Computed properties of LiCu3TiSe4 (P-43m)

This crystal was built from LiCu3TiTe4 (P-43m; itself a constructed crystal) by replacing Te by Se.

Structure relaxed by HSE06 in a DFT program. Relaxed separately: r2SCAN and r2SCAN+SOC.

Computing times, on virtual CPUs of a shared AMD EPYC server
Method | k-points | One run
HSE06 | 4×4×4 | 63 s on 2 CPUs
r2SCAN | 4×4×4 | 28 s on 1 CPU
r2SCAN+SOC | 4×4×4 | 75 s on 2 CPUs
HISS | 3×3×3 | 70 s on 1 CPU
One run is the wall time to compute the 9-atom cell from scratch, at fixed geometry with those k-points, plus any analysis of its bands, orbitals and charges, which differs between methods. Semilocal runs correct the energies, forces and stresses of HISS for a coarse k-mesh, and a single run's time leaves them out.

Property | Method and value
Band gap (eV) | HSE06 gives 2.24, r2SCAN gives 1.47, r2SCAN+SOC gives 1.46
Formation energy (eV/atom) | HSE06 gives −0.878, r2SCAN gives −0.829, r2SCAN+SOC gives −0.829
Volume per atom (Å³) | HSE06 gives 21.15, r2SCAN gives 20.65, r2SCAN+SOC gives 20.65
Harmonic-mean electron mass (m_e) | r2SCAN gives 1.461, r2SCAN+SOC gives 1.467
Harmonic-mean hole mass (m_e) | r2SCAN gives 0.64, r2SCAN+SOC gives 0.63

In HSE06 the gap is indirect.

The measured lattice constant a is 5.7122 Å at 293 K (Quintero et al., 2022), while HSE06 gives 5.752 Å. The measured band gap is 1.86 eV (Quintero et al., 2022), while HSE06 gives 2.24 eV.

At 0 K, HSE06 finds no imaginary vibration at the zone centre.

The crystal is cubic (P-43m). Its primitive cell in extended XYZ format, in Å:
9
Lattice="-4.0676 2.3484 3.3212 0 -4.6969 3.3212 4.0676 2.3484 3.3212" pbc="T T T"
Li 0 0 0
Ti 0 0 4.982
Cu 2.034 -1.174 3.321
Cu 0 2.348 3.321
Cu -2.034 -1.174 3.321
Se 0 0 2.588
Se 1.954 -1.128 5.78
Se -1.954 -1.128 5.78
Se 0 2.256 5.78

Li has 4 Se at 2.59 Å.